Relaxed structures from a DFT study of interstitial Cr in BN (F-43m)

They can include metastable forms and reference structures, such as a clean host or a free molecule. Learned potentials proposed many of the starting structures, and made any amorphous part.

A periodic cell (B64CrN64), relaxed in DD-RSH-CAM:
129
Lattice="-7.2194 0 7.2194 0 7.2194 7.2194 -7.2194 7.2194 0" pbc="T T T"
B -5.403 5.406 0.032
B -7.214 7.205 0.035
B -3.538 1.849 1.784
B -5.387 3.656 1.799
B -7.211 5.412 1.829
B -9.011 7.22 1.826
B -5.404 7.217 1.826
B -7.209 9.024 1.826
N -2.675 2.727 2.719
N -4.481 4.537 2.72
N -6.308 6.316 2.728
N -8.112 8.121 2.727
B -5.208 2.057 3.511
B -7.19 3.63 3.642
B -3.572 3.641 3.628
B -9.013 5.411 3.633
B -5.4 5.422 3.632
B -1.823 5.393 3.64
B -10.8 7.221 3.633
B -7.211 7.217 3.632
B -3.6 7.219 3.629
B -9.012 9.025 3.63
B -5.404 9.023 3.632
B -7.215 10.816 3.645
N -6.305 4.526 4.544
N -2.709 4.508 4.541
N -8.112 6.315 4.53
N -4.504 6.319 4.533
N -9.915 8.121 4.533
N -6.309 8.121 4.532
N -8.119 9.918 4.538
N -4.466 2.737 4.562
B -9 3.599 5.426
B -5.416 3.615 5.45
B -10.81 5.413 5.434
B -7.208 5.413 5.436
B -3.614 5.413 5.442
B -9.017 7.214 5.434
B -5.404 7.22 5.43
B -10.821 9.013 5.444
B -7.214 9.021 5.435
B -9.025 10.819 5.44
B -5.403 10.819 5.442
B -12.619 7.185 5.484
B -1.823 7.212 5.458
B -7.22 12.581 5.49
N -6.309 2.695 6.335
N -8.105 4.508 6.333
N -4.514 4.512 6.345
N -9.912 6.314 6.336
N -6.309 6.309 6.326
N -2.713 6.312 6.346
N -11.721 8.114 6.344
N -8.123 8.118 6.328
N -4.491 8.129 6.32
N -9.933 9.924 6.333
N -6.308 9.934 6.327
N -8.128 11.714 6.355
B -9.005 1.804 7.236
B -10.805 3.621 7.225
B -7.207 3.607 7.242
B -9.004 5.414 7.243
B -5.42 5.407 7.241
B -10.828 7.218 7.235
B -7.212 7.2 7.212
B -3.578 7.228 7.216
B -12.629 9.018 7.239
B -9.052 9.02 7.214
B -5.397 9.058 7.197
B -10.835 10.827 7.247
B -7.211 10.839 7.233
B -9.026 12.632 7.253
N -6.292 8.131 8.016
N -8.106 2.708 8.14
N -9.907 4.517 8.136
N -11.721 6.315 8.142
N -4.481 6.305 8.12
N -13.53 8.116 8.144
N -9.95 8.119 8.115
N -2.676 8.131 8.124
N -11.735 9.926 8.141
N -4.487 9.947 8.118
N -8.153 9.974 8.092
N -9.933 11.738 8.146
N -6.306 11.738 8.135
N -6.311 4.514 8.154
N -8.105 6.32 8.152
N -8.119 13.53 8.151
B -5.228 7.339 8.838
B -7.436 9.021 8.924
B -9.005 3.614 9.045
B -10.811 5.425 9.043
B -9.051 7.22 9.03
B -10.834 9.027 9.039
B -7.227 5.395 9.098
B -12.629 10.83 9.051
B -9.042 10.849 9.05
B -10.821 12.629 9.061
N -8.274 8.202 9.83
N -9.925 6.312 9.947
N -11.725 8.121 9.945
N -4.373 8.185 9.891
N -9.944 9.947 9.943
N -8.114 11.733 9.947
N -9.915 13.535 9.947
N -8.135 4.488 9.959
Cr -6.334 8.093 10
N -13.53 9.924 9.951
N -6.225 10.07 9.965
N -11.722 11.724 9.954
N -6.394 6.148 10.116
B -9.039 9.032 10.825
B -10.824 10.831 10.848
B -12.62 12.588 10.884
B -7.137 6.926 11.147
N -9.92 8.119 11.748
N -8.094 9.905 11.734
N -9.909 11.727 11.749
N -8.204 6.244 11.825
N -11.72 9.924 11.75
N -13.527 11.689 11.791
N -11.714 13.532 11.754
N -6.394 7.946 11.93
B -10.81 9.026 12.643
B -7.224 8.968 12.675
N -9.905 9.927 13.546
N -8.136 8.108 13.581
N -11.714 11.731 13.553
N -13.526 13.493 13.6

A periodic cell (B64CrN64, charge -1, net moment 1 μB), relaxed in DD-RSH-CAM:
129
Lattice="-7.2194 0 7.2194 0 7.2194 7.2194 -7.2194 7.2194 0" pbc="T T T"
B -1.798 1.798 0.011
B -3.602 3.599 0.023
B -5.44 5.434 0.033
B -3.612 1.817 1.799
B -5.421 3.611 1.809
B -1.8 3.611 1.823
B -7.224 5.418 1.815
B -3.608 5.411 1.813
B -9.018 7.224 1.809
N -2.706 2.709 2.71
N -4.516 4.512 2.709
N -6.317 6.32 2.711
N -8.114 8.128 2.71
B -3.608 0.039 3.582
B -7.217 3.606 3.61
B -3.61 3.609 3.61
B -5.416 5.416 3.61
B -1.804 5.414 3.611
B -7.215 7.226 3.613
B -9.029 9.021 3.616
B -7.234 10.823 3.651
N -4.516 2.709 4.507
N -6.316 4.512 4.51
N -2.711 4.512 4.513
N -8.119 6.317 4.51
N -4.512 6.318 4.51
N -9.926 8.128 4.504
N -6.313 8.125 4.512
N -8.148 9.906 4.52
B -7.212 1.8 5.412
B -3.614 1.798 5.41
B -5.415 3.608 5.415
B -1.819 3.606 5.425
B -7.216 5.413 5.418
B -3.61 5.417 5.416
B -0.041 5.424 5.434
B -9.035 7.218 5.409
B -5.416 7.226 5.414
B -1.797 7.212 5.415
B -7.237 9.007 5.418
B -3.592 8.984 5.427
B -8.976 3.58 5.455
B -5.68 10.933 5.642
B -10.564 5.178 5.716
N -6.311 2.705 6.316
N -8.093 4.503 6.33
N -4.515 4.516 6.313
N -9.898 6.332 6.347
N -6.321 6.323 6.307
N -2.708 6.32 6.315
N -11.735 8.115 6.301
N -8.136 8.113 6.312
N -4.512 8.119 6.319
N -9.939 9.924 6.316
N -8.161 11.737 6.346
N -6.365 9.877 6.373
B -7.21 3.613 7.223
B -3.614 3.613 7.222
B -9.022 5.397 7.23
B -5.421 5.428 7.208
B -1.816 5.417 7.228
B -14.431 7.224 7.218
B -10.837 7.218 7.211
B -7.23 7.218 7.211
B -3.61 7.233 7.209
B -12.63 9.022 7.216
B -9.038 9.019 7.213
B -5.418 9.018 7.228
B -7.258 10.832 7.253
N -8.112 2.709 8.131
N -6.337 4.523 8.098
N -11.737 6.323 8.131
N -8.13 6.317 8.116
N -4.513 6.357 8.079
N -13.53 8.127 8.125
N -9.935 8.116 8.11
N -6.332 8.134 8.104
N -2.701 8.126 8.123
N -11.732 9.933 8.119
N -8.139 9.925 8.125
N -4.515 9.918 8.133
N -9.926 11.738 8.112
N -6.339 11.737 8.145
N -8.119 13.542 8.123
N -9.921 4.506 8.151
B -5.425 3.661 9.01
B -7.246 5.421 9.007
B -3.603 5.445 8.983
B -12.629 7.22 9.025
B -9.034 7.214 9.017
B -5.427 7.269 8.977
B -14.423 9.038 9.039
B -10.832 9.011 9.008
B -7.228 9.03 9.021
B -9.021 10.835 9.015
N -11.807 11.888 9.756
N -8.121 4.513 9.935
N -9.927 6.313 9.925
N -6.403 6.382 9.855
N -11.725 8.103 9.907
N -8.129 8.122 9.914
N -4.513 8.164 9.885
N -13.515 9.949 9.946
N -9.881 9.892 9.88
N -6.324 9.931 9.92
N -8.116 11.731 9.921
N -9.918 13.543 9.918
B -5.336 5.694 10.548
B -10.821 7.212 10.826
B -7.243 7.237 10.821
B -12.596 9.012 10.823
B -8.994 8.991 10.828
B -5.42 9.032 10.816
B -9.011 12.625 10.821
B -10.624 10.588 10.926
N -11.82 13.702 11.554
N -8.133 6.324 11.731
N -9.899 8.09 11.733
N -6.341 8.144 11.718
N -11.604 9.775 11.671
N -8.097 9.904 11.736
N -9.788 11.655 11.735
Cr -11.757 11.756 11.701
N -13.703 11.669 11.859
B -5.424 7.229 12.577
N -8.114 8.12 13.539
N -9.917 9.901 13.549
N -13.537 13.544 13.528
N -11.794 11.706 13.676

A periodic cell (B64CrN64, charge -2), relaxed in DD-RSH-CAM:
129
Lattice="-7.2194 0 7.2194 0 7.2194 7.2194 -7.2194 7.2194 0" pbc="T T T"
B -1.817 1.813 0.005
B -1.811 0.016 1.801
B -1.818 3.616 1.808
B -3.611 5.4 1.796
N -2.717 2.715 2.701
N -4.517 4.507 2.701
N -6.318 6.319 2.706
N -8.118 8.134 2.705
B -3.614 0.043 3.592
B -1.819 1.811 3.607
B -3.615 3.608 3.599
B -5.411 5.41 3.6
B -1.807 5.411 3.612
B -7.213 7.228 3.609
B -3.602 7.209 3.607
B -7.236 10.823 3.659
N -4.518 2.706 4.507
N -6.311 4.511 4.505
N -2.716 4.51 4.514
N -8.109 6.322 4.501
N -4.512 6.316 4.509
N -9.922 8.136 4.502
N -6.315 8.123 4.513
N -8.154 9.905 4.519
B -3.616 1.797 5.407
B -8.951 3.569 5.429
B -5.413 3.606 5.412
B -1.822 3.604 5.425
B -7.204 5.414 5.413
B -3.611 5.417 5.416
B -0.043 5.415 5.439
B -9.023 7.23 5.404
B -5.411 7.231 5.42
B -1.801 7.212 5.417
B -7.248 9 5.427
B -3.593 8.993 5.436
B -10.368 5.104 5.72
B -5.694 10.889 5.675
N -6.306 2.701 6.318
N -8.065 4.505 6.325
N -4.515 4.514 6.315
N -6.315 6.324 6.309
N -2.713 6.319 6.316
N -9.856 6.358 6.334
N -11.734 8.113 6.304
N -8.136 8.111 6.313
N -4.513 8.119 6.325
N -9.943 9.921 6.319
N -6.401 9.84 6.379
N -8.17 11.732 6.35
B -10.584 3.957 6.877
B -7.204 3.613 7.224
B -3.615 3.611 7.225
B -8.995 5.423 7.242
B -5.417 5.429 7.214
B -1.82 5.417 7.23
B -10.835 7.199 7.199
B -7.227 7.217 7.223
B -3.616 7.24 7.213
B -12.629 9.018 7.218
B -9.04 9.013 7.217
B -5.419 9.027 7.27
B -7.27 10.819 7.265
B -5.479 12.638 7.259
N -8.116 2.715 8.126
N -9.892 4.547 8.146
N -6.329 4.521 8.108
N -11.74 6.313 8.118
N -8.11 6.323 8.126
N -4.514 6.353 8.087
N -13.534 8.129 8.125
N -9.937 8.109 8.111
N -6.35 8.11 8.118
N -2.714 8.134 8.118
N -11.732 9.931 8.124
N -8.15 9.915 8.134
N -9.93 11.737 8.116
N -8.13 13.546 8.124
N -4.604 9.856 8.191
N -6.375 11.733 8.165
B -5.42 3.66 9.023
B -7.239 5.419 9.02
B -3.605 5.447 8.99
B -12.629 7.214 9.018
B -9.031 7.208 9.021
B -5.431 7.263 8.994
B -14.43 9.042 9.036
B -10.832 9.007 9.011
B -7.23 9.018 9.032
B -3.662 9.056 8.999
B -9.025 10.831 9.019
B -5.419 10.792 9.01
B -7.233 12.63 9.033
N -11.79 11.878 9.781
N -8.123 4.511 9.937
N -9.93 6.31 9.925
N -6.394 6.367 9.878
N -11.728 8.102 9.909
N -8.135 8.113 9.924
N -4.515 8.146 9.906
N -13.517 9.949 9.948
N -9.889 9.89 9.887
N -6.343 9.923 9.939
N -8.115 11.731 9.916
N -9.917 13.549 9.915
B -5.318 5.691 10.583
B -7.243 7.228 10.832
B -12.601 9.015 10.831
B -8.995 8.988 10.833
B -5.427 9.023 10.818
B -7.214 10.817 10.827
B -8.997 12.632 10.801
B -10.647 10.607 10.922
N -11.806 13.709 11.579
N -8.138 6.317 11.735
N -9.904 8.088 11.733
N -6.343 8.135 11.729
N -11.618 9.784 11.687
N -8.083 9.9 11.726
N -9.752 11.665 11.686
Cr -11.738 11.781 11.757
N -13.698 11.652 11.873
B -5.423 7.22 12.588
B -7.212 9.014 12.632
N -8.122 8.123 13.54
N -9.886 9.901 13.507
N -13.563 13.55 13.536
N -11.995 11.653 13.695
B -7.225 7.227 14.435

A periodic cell (B64CrN64, charge +4), relaxed in DD-RSH-CAM:
129
Lattice="-7.2194 0 7.2194 0 7.2194 7.2194 -7.2194 7.2194 0" pbc="T T T"
B -0.013 0.003 0.014
B -5.436 5.448 0.046
B -3.554 3.537 0.068
B -1.794 0.002 1.794
B -3.6 1.809 1.797
B -5.413 3.618 1.813
B -1.809 3.581 1.807
B -7.219 5.423 1.809
B -3.614 5.411 1.824
B -5.424 7.216 1.815
B -7.233 8.992 1.793
N -2.706 2.7 2.704
N -4.511 4.511 2.707
N -6.318 6.314 2.706
N -8.125 8.113 2.703
B -3.536 0.123 3.54
B -5.421 1.832 3.606
B -1.796 1.81 3.599
B -0.072 3.535 3.553
B -7.213 3.618 3.614
B -3.612 3.61 3.611
B -8.981 5.449 3.59
B -5.414 5.413 3.613
B -1.824 5.41 3.614
B -7.212 7.216 3.602
B -3.615 7.206 3.616
B -5.437 8.976 3.589
N -4.513 2.709 4.511
N -6.317 4.51 4.513
N -2.709 4.51 4.509
N -8.116 6.318 4.513
N -4.512 6.312 4.512
N -9.904 8.146 4.519
N -6.318 8.116 4.51
N -8.124 9.925 4.51
B -7.229 1.809 5.426
B -3.606 1.834 5.421
B -5.414 3.61 5.414
B -1.814 3.62 5.415
B -7.203 5.411 5.412
B -3.612 5.412 5.415
B -0.046 5.449 5.439
B -8.986 7.239 5.41
B -5.41 7.206 5.411
B -1.812 7.215 5.425
B -7.231 9.004 5.406
B -3.588 8.976 5.438
B -5.485 0.122 5.489
B -8.959 3.538 5.471
B -5.454 10.675 5.454
B -10.433 5.211 5.813
N -6.32 2.7 6.318
N -8.109 4.498 6.329
N -4.515 4.51 6.316
N -6.316 6.313 6.315
N -2.707 6.315 6.317
N -11.727 8.145 6.339
N -8.117 8.129 6.316
N -4.51 8.115 6.318
N -9.924 9.937 6.319
N -6.327 9.907 6.327
N -8.119 11.738 6.314
N -9.861 6.348 6.383
B -5.426 1.81 7.23
B -7.219 3.581 7.218
B -3.611 3.619 7.213
B -5.412 5.411 7.202
B -1.808 5.422 7.219
B -7.21 7.224 7.209
B -3.602 7.215 7.214
B -9.026 9.037 7.221
B -5.404 9.004 7.232
B -1.792 8.992 7.234
B -7.229 10.844 7.232
B -8.962 5.399 7.284
B -10.837 7.239 7.26
N -8.122 2.686 8.122
N -9.914 4.498 8.134
N -6.332 4.497 8.106
N -11.731 6.318 8.128
N -8.123 6.323 8.12
N -4.516 6.317 8.117
N -13.54 8.114 8.119
N -9.928 8.127 8.127
N -6.317 8.126 8.115
N -2.705 8.113 8.123
N -11.736 9.925 8.121
N -8.121 9.935 8.121
N -4.508 9.924 8.12
N -9.93 11.737 8.126
N -6.314 11.738 8.119
N -8.123 13.536 8.12
B -5.472 3.536 8.955
B -7.286 5.399 8.959
B -3.588 5.449 8.98
B -9.036 7.224 9.036
B -5.409 7.239 8.988
B -10.839 9.005 9.014
B -7.218 9.036 9.028
B -9.014 10.842 9.015
N -8.137 4.497 9.911
N -9.929 6.313 9.927
N -6.383 6.344 9.861
N -11.733 8.116 9.925
N -8.128 8.126 9.927
N -4.518 8.142 9.906
N -13.55 9.903 9.913
N -9.917 9.908 9.917
N -6.32 9.938 9.924
N -11.766 11.734 9.893
N -8.126 11.737 9.93
N -9.931 13.542 9.93
B -5.821 5.197 10.422
B -7.257 7.239 10.838
B -9.012 9.003 10.841
B -10.79 10.675 10.793
N -8.127 6.317 11.727
N -9.926 8.115 11.733
N -6.337 8.142 11.726
N -11.731 9.9 11.731
N -8.124 9.924 11.736
N -13.571 11.729 11.7
Cr -11.742 12.305 11.727
N -11.719 13.865 11.742
N -9.898 11.741 11.764
N -8.121 8.113 13.539
N -9.915 9.903 13.548
N -13.532 13.541 13.532
N -11.701 11.738 13.566

A periodic cell (B64CrN64, charge +3, net moment 1 μB), relaxed in DD-RSH-CAM:
129
Lattice="-7.2194 0 7.2194 0 7.2194 7.2194 -7.2194 7.2194 0" pbc="T T T"
B -0.008 0.001 0.008
B -1.792 1.78 0.016
B -5.429 5.443 0.046
B -3.567 3.555 0.064
B -1.799 0 1.8
B -3.604 1.803 1.805
B -0.015 1.779 1.792
B -5.413 3.615 1.816
B -1.811 3.587 1.81
B -7.218 5.422 1.809
B -3.612 5.413 1.823
B -5.423 7.218 1.812
N -2.71 2.7 2.708
N -4.512 4.512 2.708
N -6.316 6.317 2.708
N -8.125 8.114 2.706
B -3.575 0.079 3.58
B -5.419 1.821 3.608
B -1.805 1.804 3.605
B -7.21 3.615 3.613
B -3.612 3.609 3.613
B -0.067 3.553 3.566
B -8.98 5.442 3.598
B -5.413 5.414 3.613
B -1.823 5.413 3.612
B -7.214 7.218 3.604
B -3.614 7.214 3.615
B -5.441 8.992 3.584
N -4.513 2.707 4.511
N -6.316 4.512 4.513
N -2.71 4.512 4.51
N -8.112 6.323 4.515
N -4.513 6.318 4.511
N -9.909 8.139 4.519
N -6.317 8.123 4.509
N -8.13 9.92 4.508
B -7.221 1.804 5.422
B -3.606 1.823 5.42
B -5.413 3.609 5.414
B -1.815 3.616 5.414
B -7.203 5.413 5.415
B -3.612 5.414 5.414
B -0.046 5.443 5.43
B -8.99 7.244 5.411
B -5.411 7.214 5.412
B -1.811 7.217 5.424
B -7.236 9.007 5.406
B -3.584 8.993 5.442
B -5.446 0.079 5.451
B -8.963 3.556 5.459
B -5.483 10.689 5.48
B -10.476 5.276 5.769
N -6.316 2.7 6.314
N -8.105 4.502 6.33
N -4.514 4.512 6.314
N -6.316 6.32 6.314
N -2.709 6.317 6.315
N -11.726 8.139 6.335
N -8.116 8.131 6.316
N -4.51 8.123 6.316
N -9.925 9.934 6.318
N -6.337 9.905 6.336
N -8.125 11.737 6.316
N -9.853 6.36 6.39
B -5.422 1.804 7.222
B -7.216 3.587 7.215
B -3.612 3.615 7.211
B -5.414 5.413 7.203
B -1.808 5.422 7.219
B -7.211 7.227 7.212
B -3.603 7.218 7.215
B -9.025 9.037 7.22
B -5.404 9.007 7.238
B -7.234 10.846 7.236
B -8.967 5.402 7.279
B -10.835 7.244 7.255
N -8.123 2.693 8.121
N -9.913 4.502 8.138
N -6.333 4.501 8.102
N -11.728 6.323 8.132
N -8.122 6.324 8.121
N -4.516 6.322 8.111
N -13.538 8.114 8.119
N -9.928 8.13 8.127
N -6.316 8.129 8.116
N -2.707 8.114 8.123
N -11.736 9.92 8.114
N -8.122 9.937 8.121
N -4.509 9.92 8.128
N -9.928 11.737 8.119
N -6.316 11.737 8.124
N -8.123 13.534 8.121
B -5.459 3.553 8.96
B -7.28 5.402 8.965
B -3.597 5.442 8.98
B -9.033 7.226 9.034
B -5.41 7.241 8.992
B -10.839 9.007 9.009
B -7.218 9.036 9.027
B -9.01 10.845 9.011
N -11.769 11.725 9.843
N -8.142 4.501 9.911
N -9.929 6.32 9.928
N -6.39 6.354 9.853
N -11.734 8.123 9.926
N -8.127 8.129 9.927
N -4.519 8.136 9.911
N -13.552 9.908 9.911
N -9.907 9.905 9.906
N -6.319 9.933 9.925
N -8.12 11.736 9.928
N -9.935 13.534 9.934
B -5.776 5.261 10.469
B -7.253 7.242 10.837
B -9.008 9.006 10.841
B -10.764 10.689 10.761
N -8.133 6.322 11.727
N -9.927 8.123 11.733
N -6.333 8.136 11.725
N -11.732 9.921 11.73
N -8.116 9.92 11.735
N -13.62 11.723 11.695
Cr -11.739 12.124 11.73
N -11.725 13.784 11.741
N -9.847 11.732 11.77
N -8.121 8.114 13.537
N -9.913 9.909 13.55
N -13.53 13.534 13.529
N -11.695 11.731 13.617

A periodic cell (B64CrN64, charge +1, net moment 1 μB), relaxed in HSE06:
129
Lattice="-7.2194 0 7.2194 0 7.2194 7.2194 -7.2194 7.2194 0" pbc="T T T"
B -5.407 5.409 0.012
B -1.8 0.004 1.805
B -3.533 1.861 1.75
B -5.392 3.663 1.759
B -7.222 5.419 1.808
N -2.686 2.729 2.695
N -4.5 4.531 2.695
N -6.319 6.318 2.705
N -8.123 8.123 2.706
B -5.199 2.038 3.488
B -1.8 1.807 3.607
B -7.225 3.637 3.622
B -3.586 3.642 3.597
B -9.025 5.416 3.615
B -5.414 5.426 3.607
B -1.844 5.383 3.618
B -10.8 7.213 3.619
B -7.219 7.221 3.609
B -7.226 10.814 3.624
N -4.49 2.738 4.527
N -6.319 4.521 4.512
N -2.73 4.502 4.517
N -8.122 6.32 4.509
N -4.515 6.32 4.509
N -9.926 8.122 4.511
N -6.319 8.124 4.511
N -8.131 9.919 4.517
B -9.011 3.609 5.409
B -5.435 3.617 5.425
B -1.822 3.597 5.416
B -10.817 5.415 5.416
B -7.222 5.418 5.414
B -3.631 5.413 5.418
B -9.024 7.216 5.415
B -5.414 7.225 5.405
B -1.844 7.213 5.448
B -10.832 9.009 5.421
B -7.222 9.024 5.412
B -5.407 10.82 5.423
B -12.628 7.174 5.47
B -7.231 12.568 5.483
N -6.321 2.694 6.311
N -8.114 4.514 6.315
N -4.53 4.51 6.319
N -9.919 6.318 6.318
N -6.318 6.318 6.309
N -2.73 6.312 6.328
N -11.735 8.114 6.32
N -8.13 8.124 6.311
N -4.501 8.133 6.299
N -9.949 9.923 6.309
N -6.317 9.938 6.307
N -8.145 11.713 6.336
B -9.013 1.811 7.214
B -5.421 1.8 7.221
B -10.805 3.631 7.2
B -7.218 3.61 7.221
B -3.631 3.608 7.223
B -9.01 5.422 7.223
B -5.435 5.406 7.213
B -1.822 5.415 7.234
B -10.831 7.22 7.218
B -7.225 7.21 7.194
B -3.586 7.234 7.189
B -9.06 9.023 7.193
B -5.393 9.072 7.169
B -7.224 10.849 7.202
B -7.226 14.427 7.237
N -6.304 8.164 8.02
N -8.115 2.711 8.118
N -9.913 4.524 8.116
N -6.321 4.518 8.135
N -11.727 6.319 8.122
N -8.105 6.33 8.136
N -4.49 6.303 8.092
N -13.54 8.117 8.123
N -9.945 8.126 8.104
N -2.686 8.134 8.1
N -11.744 9.926 8.122
N -8.172 9.986 8.062
N -4.491 9.955 8.094
N -9.949 11.74 8.125
N -6.316 11.742 8.111
N -8.131 13.531 8.13
B -5.203 7.338 8.797
B -7.347 9.154 8.897
B -7.218 1.807 9.024
B -9.013 3.617 9.02
B -5.421 3.609 9.031
B -10.816 5.432 9.018
B -12.633 7.221 9.025
B -9.036 7.236 9.009
B -10.84 9.029 9.022
B -9.06 10.858 9.028
B -10.832 12.629 9.041
B -7.242 5.389 9.071
N -8.21 8.214 9.836
N -8.147 4.489 9.939
N -9.922 6.323 9.928
N -11.732 8.124 9.925
N -4.379 8.189 9.86
N -13.54 9.925 9.931
N -9.945 9.946 9.924
N -6.304 10.03 9.883
N -11.736 11.729 9.935
N -8.13 11.738 9.926
N -9.927 13.538 9.927
Cr -6.316 8.051 9.999
N -6.43 6.149 10.118
B -10.827 7.224 10.826
B -12.632 9.026 10.829
B -9.035 9.04 10.815
B -10.832 10.833 10.83
B -12.629 12.58 10.876
B -7.177 6.869 11.18
N -9.923 8.121 11.726
N -11.727 9.927 11.73
N -8.105 9.912 11.719
N -9.919 11.731 11.73
N -11.726 13.533 11.734
N -8.24 6.222 11.827
N -13.538 11.687 11.776
N -6.43 7.928 11.9
B -10.816 9.033 12.619
B -7.242 8.978 12.661
N -9.913 9.933 13.524
N -11.719 11.735 13.533
N -8.148 8.11 13.56
N -13.537 13.492 13.581

A periodic cell (B64CrN64, charge +1, net moment 1 μB), relaxed in DD-RSH-CAM:
129
Lattice="-7.2194 0 7.2194 0 7.2194 7.2194 -7.2194 7.2194 0" pbc="T T T"
B -5.407 5.409 0.012
B -7.226 7.208 0.018
B -1.8 0.005 1.805
B -3.533 1.86 1.751
B -5.393 3.663 1.76
B -7.222 5.419 1.808
N -2.685 2.729 2.695
N -4.5 4.531 2.695
N -6.319 6.318 2.705
N -8.123 8.123 2.706
B -5.2 2.037 3.491
B -1.8 1.807 3.607
B -7.225 3.637 3.623
B -3.585 3.643 3.597
B -9.025 5.416 3.615
B -5.414 5.426 3.607
B -1.844 5.384 3.618
B -10.799 7.213 3.619
B -7.219 7.221 3.61
B -7.226 10.813 3.624
N -4.49 2.737 4.527
N -6.319 4.521 4.512
N -2.729 4.502 4.517
N -8.122 6.32 4.509
N -4.515 6.32 4.509
N -9.926 8.122 4.511
N -6.319 8.124 4.511
N -8.131 9.918 4.517
B -9.011 3.609 5.409
B -5.436 3.618 5.425
B -1.821 3.597 5.416
B -10.817 5.415 5.416
B -7.223 5.418 5.414
B -3.631 5.414 5.417
B -9.024 7.216 5.416
B -5.414 7.225 5.405
B -1.843 7.213 5.448
B -10.832 9.009 5.421
B -7.222 9.023 5.412
B -5.407 10.82 5.422
B -12.63 7.175 5.47
B -7.231 12.567 5.484
N -6.321 2.694 6.311
N -8.114 4.514 6.315
N -4.53 4.51 6.319
N -9.92 6.318 6.318
N -6.318 6.318 6.308
N -2.73 6.312 6.327
N -11.736 8.114 6.32
N -8.13 8.123 6.311
N -4.501 8.133 6.299
N -9.949 9.923 6.308
N -6.316 9.937 6.307
N -8.144 11.712 6.336
B -9.013 1.811 7.214
B -5.422 1.8 7.221
B -10.806 3.63 7.2
B -7.218 3.61 7.221
B -3.632 3.607 7.224
B -9.011 5.422 7.223
B -5.435 5.406 7.213
B -1.821 5.416 7.234
B -10.832 7.22 7.218
B -7.225 7.209 7.194
B -3.585 7.234 7.189
B -9.06 9.023 7.193
B -5.393 9.071 7.169
B -7.224 10.849 7.202
N -6.304 8.163 8.019
N -8.115 2.711 8.118
N -9.913 4.524 8.115
N -6.32 4.518 8.135
N -11.727 6.319 8.122
N -8.105 6.33 8.136
N -4.49 6.303 8.092
N -13.54 8.117 8.123
N -9.945 8.126 8.103
N -2.686 8.134 8.1
N -11.744 9.926 8.122
N -8.171 9.986 8.062
N -4.491 9.954 8.094
N -9.949 11.74 8.125
N -6.316 11.742 8.111
N -8.131 13.532 8.13
B -5.204 7.335 8.798
B -7.349 9.155 8.897
B -7.218 1.807 9.024
B -9.013 3.617 9.02
B -5.421 3.609 9.031
B -10.816 5.432 9.018
B -12.632 7.222 9.025
B -9.035 7.237 9.01
B -10.84 9.029 9.022
B -9.06 10.858 9.028
B -10.831 12.629 9.042
B -7.243 5.389 9.072
N -8.209 8.213 9.838
N -8.147 4.489 9.939
N -9.923 6.323 9.928
N -11.732 8.123 9.925
N -4.378 8.189 9.86
N -13.54 9.925 9.931
N -9.945 9.946 9.924
N -6.304 10.03 9.885
N -11.737 11.729 9.934
N -8.13 11.738 9.926
N -9.927 13.538 9.927
Cr -6.313 8.054 9.996
N -6.429 6.151 10.116
B -10.827 7.224 10.827
B -12.632 9.025 10.829
B -9.035 9.04 10.813
B -10.832 10.833 10.83
B -12.63 12.58 10.876
B -7.178 6.872 11.177
N -9.923 8.121 11.726
N -11.727 9.927 11.73
N -8.106 9.912 11.719
N -9.92 11.731 11.73
N -11.727 13.533 11.734
N -8.237 6.223 11.825
N -13.538 11.687 11.776
N -6.429 7.93 11.899
B -10.816 9.032 12.619
B -7.242 8.978 12.661
N -9.913 9.933 13.524
N -11.719 11.734 13.533
N -8.148 8.11 13.56
N -13.537 13.492 13.581
